Relaxed structures: MgAl2Se4

One point defect at a time was put into MgAl2Se4: Mg vacancy; Al-on-Mg antisite; Se-on-Mg antisite. The perfect cell has 28 atoms. Its lattice was held, and the atoms relaxed.

A neutral Mg vacancy in MgAl2Se4 (P-42m), 28-atom cell, spin-polarized, relaxed in r2SCAN (our DFT code):
{"group": "I-42m", "cell": {"a": 10.927, "c": 11.866}, "sites": [["Al", "16j", 0.0045, 0.2481, 0.7441], ["Mg", "2b", 0, 0, 0.5], ["Mg", "4c", 0, 0.5, 0], ["Se", "8i", 0.1016, 0.1016, 0.1375], ["Se", "8i", 0.1426, 0.1426, 0.6174], ["Se", "16j", 0.133, 0.3657, 0.8698]]}

A neutral Mg vacancy in MgAl2Se4 (P-42m), 28-atom cell, spin-polarized, relaxed in PBEsol (VASP):
{"group": "I-42m", "cell": {"a": 10.871, "c": 11.751}, "sites": [["Al", "16j", 0.0048, 0.2478, 0.7435], ["Mg", "2b", 0, 0, 0.5], ["Mg", "4c", 0, 0.5, 0], ["Se", "8i", 0.1001, 0.1001, 0.1356], ["Se", "8i", 0.1456, 0.1456, 0.614], ["Se", "16j", 0.1352, 0.3632, 0.8721]]}

A neutral Al-on-Mg antisite in MgAl2Se4 (P-42m), 28-atom cell, spin-polarized, relaxed in r2SCAN (our DFT code):
{"group": "I-42m", "cell": {"a": 10.927, "c": 11.866}, "sites": [["Al", "2a", 0, 0, 0], ["Al", "16j", 0.0032, 0.2508, 0.7531], ["Mg", "2b", 0, 0, 0.5], ["Mg", "4c", 0, 0.5, 0], ["Se", "8i", 0.1284, 0.1284, 0.1195], ["Se", "8i", 0.1334, 0.1334, 0.6307], ["Se", "16j", 0.1311, 0.3631, 0.371]]}

A neutral Al-on-Mg antisite in MgAl2Se4 (P-42m), 28-atom cell, spin-polarized, relaxed in PBEsol (VASP):
{"group": "I-42m", "cell": {"a": 10.871, "c": 11.751}, "sites": [["Al", "2a", 0, 0, 0], ["Al", "16j", 0.0034, 0.2509, 0.7532], ["Mg", "2b", 0, 0, 0.5], ["Mg", "4c", 0, 0.5, 0], ["Se", "8i", 0.131, 0.131, 0.1171], ["Se", "8i", 0.1361, 0.1361, 0.628], ["Se", "16j", 0.1335, 0.3602, 0.3736]]}

A neutral Se-on-Mg antisite in MgAl2Se4 (P-42m), 28-atom cell, relaxed in r2SCAN (our DFT code):
28
Lattice="5.4637 -5.4637 -5.933 -5.4637 -5.4637 -5.933 5.4637 5.4637 -5.933" pbc="T T T"
Se 4.041 -6.882 -16.179
Se 6.952 -3.97 -16.096
Al 2.75 -5.542 -14.781
Al 5.43 -2.764 -14.742
Se 1.414 -6.95 -13.343
Se 3.927 -3.994 -13.31
Se 6.904 -1.476 -13.318
Mg 5.452 -5.47 -11.852
Mg 0.005 -5.468 -11.832
Mg 5.454 0.011 -11.832
Se 6.918 -4.004 -10.358
Se 3.987 -6.935 -10.334
Se 1.414 -3.997 -10.291
Se 3.968 -1.421 -10.326
Se 6.925 1.419 -10.291
Al -2.678 -5.435 -8.955
Al 5.487 -2.673 -8.955
Al 2.609 -5.554 -8.936
Al 5.369 2.614 -8.936
Al -0.083 -2.709 -8.848
Al 2.695 -0.029 -8.809
Se 3.931 -3.971 -7.595
Se -1.491 -4.045 -7.41
Se 1.464 -1.531 -7.377
Se 3.983 1.445 -7.385
Se 5.821 -5.101 -6.565
Se 4.038 -1.49 -4.393
Se 1.487 -1.528 -1.662

A neutral Se-on-Mg antisite in MgAl2Se4 (P-42m), 28-atom cell, relaxed in PBEsol (VASP):
28
Lattice="5.4354 -5.4354 -5.8753 -5.4354 -5.4354 -5.8753 5.4354 5.4354 -5.8753" pbc="T T T"
Se 4.036 -6.83 -16.087
Al 2.729 -5.524 -14.653
Al 5.382 -2.746 -14.628
Se 1.519 -1.584 -13.32
Se 1.436 -6.939 -13.178
Se 3.885 -3.96 -13.174
Se 6.884 -1.514 -13.179
Mg -0.005 -5.435 -11.722
Mg 5.438 -5.428 -11.736
Mg 5.43 0 -11.722
Se 6.91 -3.955 -10.263
Se 3.939 -1.461 -10.256
Se 3.96 -6.906 -10.25
Se 1.43 -3.954 -10.221
Se 1.529 -9.337 -10.136
Al 2.601 -5.514 -8.836
Al -2.697 -5.42 -8.827
Al -0.094 -2.702 -8.778
Al 5.446 -2.692 -8.827
Al 2.684 -0.048 -8.753
Al 5.352 2.606 -8.836
Se 3.846 -3.911 -7.444
Se -1.509 -3.994 -7.303
Se 1.47 -1.546 -7.299
Se 3.916 1.454 -7.303
Se 5.831 -5.035 -6.485
Se 3.969 -1.492 -4.381
Se 1.476 -4 -4.346
